Relaxed structures: RePt9

Hydrostatic pressure was applied to RePt9. The atoms and the lattice relaxed at each pressure.

RePt9 (P-6m2), at 3 GPa, relaxed in LDA (GPAW):
{"group": "P-6m2", "cell": {"a": 2.72, "c": 22.725}, "sites": [["Pt", "1c", "1/3", "2/3", 0], ["Pt", "2g", 0, 0, 0.1012], ["Pt", "2g", 0, 0, 0.3044], ["Pt", "2h", "1/3", "2/3", 0.2027], ["Pt", "2h", "1/3", "2/3", 0.4064], ["Re", "1b", 0, 0, 0.5]]}

RePt9 (P-6m2), at 6 GPa, relaxed in LDA (GPAW):
{"group": "P-6m2", "cell": {"a": 2.713, "c": 22.644}, "sites": [["Pt", "1c", "1/3", "2/3", 0], ["Pt", "2g", 0, 0, 0.1012], ["Pt", "2g", 0, 0, 0.3042], ["Pt", "2h", "1/3", "2/3", 0.2026], ["Pt", "2h", "1/3", "2/3", 0.4062], ["Re", "1b", 0, 0, 0.5]]}

RePt9 (P-6m2), at 12 GPa, relaxed in LDA (GPAW):
{"group": "P-6m2", "cell": {"a": 2.698, "c": 22.498}, "sites": [["Pt", "1c", "1/3", "2/3", 0], ["Pt", "2g", 0, 0, 0.1011], ["Pt", "2g", 0, 0, 0.304], ["Pt", "2h", "1/3", "2/3", 0.2025], ["Pt", "2h", "1/3", "2/3", 0.4059], ["Re", "1b", 0, 0, 0.5]]}
